Crystal record: NbAg5Sn2 (Pmm2)

NbAg5Sn2 was built from ZrAg5Sn2 (Pmm2; itself made from Ag3Sn by substitution) by replacing Zr by Nb.

We optimised the atoms and lattice with plane-wave r2SCAN in VASP, keeping the symmetry. For comparison we relaxed it with PBEsol (VASP) and the machine-learned potential MACE-MPA-0.

Computing times, on virtual CPUs of a shared Intel Xeon server
Method | k-points | One run
r2SCAN (VASP) | 7×6×7 | 4.3 min on 2 CPUs
PBEsol (VASP) | 7×6×7 | 2.9 min on 1 CPU
LAK (VASP) | 7×6×7 | 5.5 min on 2 CPUs
MACE-MPA-0 | n/a | under 1 s on 1 CPU
One run is the wall time to compute the 8-atom cell from scratch, at fixed geometry with those k-points, plus any analysis of its bands, orbitals and charges, which differs between methods.

A machine-learned potential finds that this structure, once disturbed, distorts and gains at least 21 meV per atom. The density of states is a broadened average over interpolated bands, and can be 20% or more from the value at the Fermi level itself.

The crystal is orthorhombic (Pmm2). Its primitive cell in extended XYZ format, in Å:
8
Lattice="0 0 4.6775 5.8175 0 0 0 5.5744 0" pbc="T T T"
Nb 2.909 3.543 0
Ag 0 1.884 2.339
Ag 1.465 0.834 0
Ag 1.491 4.756 2.339
Ag 4.353 0.834 0
Ag 4.326 4.756 2.339
Sn 0 3.797 0
Sn 2.909 1.892 2.339

At 0 K, MACE-MPA-0 finds almost no stiffness against one strain. In r2SCAN it is unstable against its elements.

Property | Method and value
Formation energy (eV/atom) | r2SCAN gives 0.155, PBEsol gives 0.085, MACE-MPA-0 gives 0.102
Volume per atom (Å³) | r2SCAN gives 18.96, PBEsol gives 18.27, MACE-MPA-0 gives 19.33
Density of states at E_F (states/eV per atom) | r2SCAN gives 0.50, PBEsol gives 0.53

It has no band gap in r2SCAN.